Relaxed structures: SnGeS3Se

Biaxial strain was applied to SnGeS3Se in the (001) plane. Positive strain is tensile. Indices refer to the conventional cell of the ordered crystal (P1). The atoms and the rest of the lattice relaxed, so that the only stress is the imposed one.

SnGeS3Se (P1), relaxed in rSCAN (VASP):
6
Lattice="-5.8241 0.0013 0.0051 0.0221 -5.9314 0.0019 2.906 2.8545 4.7679" pbc="T T T"
S -0.637 -5.813 0.041
Se -3.613 -3.096 0.024
Ge 0.725 -4.492 1.207
S -0.613 -3.128 2.347
S -3.793 0.065 2.358
Sn -2.195 1.416 3.579

SnGeS3Se (P1), -1.5% biaxial strain in the (001) plane, relaxed in r2SCAN (our DFT code):
6
Lattice="-5.7481 0.0003 0.0047 0.0209 -5.8551 0.002 2.8687 2.8182 4.8447" pbc="T T T"
S -0.651 -5.736 0.047
Se -3.547 -3.06 0.028
Ge 0.714 -4.435 1.227
S -0.602 -3.067 2.382
S -3.745 0.043 2.39
Sn -2.167 1.399 3.635

SnGeS3Se (P1), -1.5% biaxial strain in the (001) plane, relaxed in PBEsol (Quantum ESPRESSO):
6
Lattice="-5.6072 0.0003 -0.0002 0.0203 -5.7034 0.0013 2.8026 2.7458 4.8664" pbc="T T T"
Se -3.381 -2.995 0.011
S -0.702 -5.586 0.052
Ge 0.698 -4.316 1.232
S -0.585 -2.912 2.388
S -3.665 -0.024 2.406
Sn -2.109 1.363 3.647

SnGeS3Se (P1), -1.5% biaxial strain in the (001) plane, relaxed in rSCAN (VASP):
6
Lattice="-5.7368 0.0009 0.0043 0.0214 -5.8426 0.0023 2.8631 2.8116 4.8513" pbc="T T T"
S -0.653 -5.727 0.046
Se -3.533 -3.051 0.026
Ge 0.714 -4.425 1.229
S -0.604 -3.055 2.386
S -3.736 0.039 2.395
Sn -2.162 1.395 3.64

SnGeS3Se (P1), -1.5% biaxial strain in the (001) plane, relaxed in LDA (CP2K):
6
Lattice="-5.3611 0.0121 -0.0003 0.0315 -5.4182 0.0038 2.6741 2.6005 4.972" pbc="T T T"
Se -3.163 -2.839 0.007
S -0.729 -5.309 0.061
Ge 0.674 -4.103 1.267
S -0.538 -2.691 2.45
S -3.506 -0.089 2.45
Sn -2.022 1.303 3.722

SnGeS3Se (P1), +1.5% biaxial strain in the (001) plane, relaxed in r2SCAN (our DFT code):
6
Lattice="-5.9231 0.0003 0.006 0.0215 -6.0334 0.0018 2.9553 2.9044 4.678" pbc="T T T"
S -0.619 -5.91 0.038
Se -3.709 -3.152 0.023
Ge 0.737 -4.57 1.184
S -0.621 -3.212 2.305
S -3.859 0.096 2.316
Sn -2.232 1.44 3.513

SnGeS3Se (P1), +1.5% biaxial strain in the (001) plane, relaxed in PBEsol (Quantum ESPRESSO):
6
Lattice="-5.7779 0.0003 0.0009 0.021 -5.8771 -0.0013 2.887 2.8315 4.6976" pbc="T T T"
S -0.673 -5.755 0.041
Se -3.537 -3.082 0.008
Ge 0.72 -4.448 1.186
S -0.604 -3.052 2.305
S -3.775 0.026 2.33
Sn -2.173 1.405 3.523

SnGeS3Se (P1), +1.5% biaxial strain in the (001) plane, relaxed in rSCAN (VASP):
6
Lattice="-5.9115 0.001 0.0057 0.0221 -6.0205 0.0018 2.9495 2.8978 4.6865" pbc="T T T"
S -0.621 -5.9 0.037
Se -3.695 -3.142 0.022
Ge 0.736 -4.559 1.186
S -0.623 -3.201 2.309
S -3.85 0.092 2.322
Sn -2.228 1.437 3.519

SnGeS3Se (P1), +1.5% biaxial strain in the (001) plane, relaxed in LDA (CP2K):
6
Lattice="-5.5244 0.0125 0.0025 0.0324 -5.5832 0.0004 2.7532 2.6829 4.8095" pbc="T T T"
S -0.701 -5.467 0.046
Se -3.309 -2.922 0.007
Ge 0.694 -4.228 1.222
S -0.557 -2.823 2.369
S -3.615 -0.043 2.379
Sn -2.085 1.342 3.604

SnGeS3Se (P1), +3% biaxial strain in the (001) plane, relaxed in r2SCAN (our DFT code):
6
Lattice="-6.0107 0.0004 0.0066 0.0218 -6.1226 0.0022 2.9986 2.947 4.5982" pbc="T T T"
S -0.602 -5.996 0.034
Se -3.791 -3.199 0.02
Ge 0.748 -4.637 1.164
S -0.63 -3.286 2.269
S -3.916 0.123 2.281
Sn -2.265 1.461 3.454

SnGeS3Se (P1), +3% biaxial strain in the (001) plane, relaxed in PBEsol (Quantum ESPRESSO):
6
Lattice="-5.8633 0.0003 0.0012 0.0213 -5.964 -0.0018 2.9292 2.8736 4.6161" pbc="T T T"
S -0.656 -5.841 0.037
Se -3.617 -3.126 0.005
Ge 0.731 -4.513 1.165
S -0.614 -3.123 2.266
S -3.83 0.052 2.294
Sn -2.205 1.425 3.463

SnGeS3Se (P1), +3% biaxial strain in the (001) plane, relaxed in rSCAN (VASP):
6
Lattice="-5.9989 0.001 0.0063 0.0224 -6.1095 0.0022 2.9927 2.9404 4.6074" pbc="T T T"
S -0.603 -5.987 0.033
Se -3.777 -3.189 0.019
Ge 0.748 -4.626 1.166
S -0.633 -3.275 2.273
S -3.907 0.12 2.287
Sn -2.26 1.457 3.461

SnGeS3Se (P1), +3% biaxial strain in the (001) plane, relaxed in LDA (CP2K):
6
Lattice="-5.606 0.0127 0.0031 0.0329 -5.6657 -0.0008 2.7934 2.7235 4.7231" pbc="T T T"
S -0.688 -5.547 0.04
Se -3.381 -2.964 0.005
Ge 0.705 -4.29 1.198
S -0.565 -2.888 2.327
S -3.669 -0.021 2.341
Sn -2.115 1.361 3.54

SnGeS3Se (P1), +3% biaxial strain in the (001) plane, other dimensions held, relaxed in r2SCAN (our DFT code):
6
Lattice="-6.0107 0.0003 0.0059 0.0218 -6.1226 0.0016 2.9993 2.9474 4.7624" pbc="T T T"
S -0.576 -6.004 0.044
Se -3.813 -3.192 0.028
Ge 0.749 -4.638 1.206
S -0.639 -3.309 2.337
S -3.912 0.148 2.358
Sn -2.264 1.462 3.574

SnGeS3Se (P1), +3% biaxial strain in the (001) plane, other dimensions held, relaxed in PBEsol (Quantum ESPRESSO):
6
Lattice="-5.8633 0.0003 -0.0006 0.0213 -5.964 0.0003 2.9309 2.872 4.7837" pbc="T T T"
Se -3.639 -3.12 0.013
S -0.629 -5.851 0.052
Ge 0.733 -4.514 1.21
S -0.625 -3.147 2.336
S -3.826 0.077 2.372
Sn -2.202 1.424 3.584

SnGeS3Se (P1), +3% biaxial strain in the (001) plane, other dimensions held, relaxed in rSCAN (VASP):
6
Lattice="-5.9989 0.001 0.0046 0.0224 -6.1095 0.0021 2.9941 2.9403 4.768" pbc="T T T"
S -0.578 -5.995 0.044
Se -3.799 -3.183 0.025
Ge 0.748 -4.627 1.208
S -0.641 -3.297 2.341
S -3.902 0.144 2.36
Sn -2.259 1.458 3.578

SnGeS3Se (P1), +3% biaxial strain in the (001) plane, other dimensions held, relaxed in LDA (CP2K):
6
Lattice="-5.606 0.0126 0.0007 0.0329 -5.6657 0.0021 2.7955 2.7209 4.8909" pbc="T T T"
Se -3.4 -2.959 0.01
S -0.662 -5.557 0.057
Ge 0.707 -4.29 1.244
S -0.577 -2.909 2.396
S -3.667 0.003 2.421
Sn -2.111 1.359 3.662
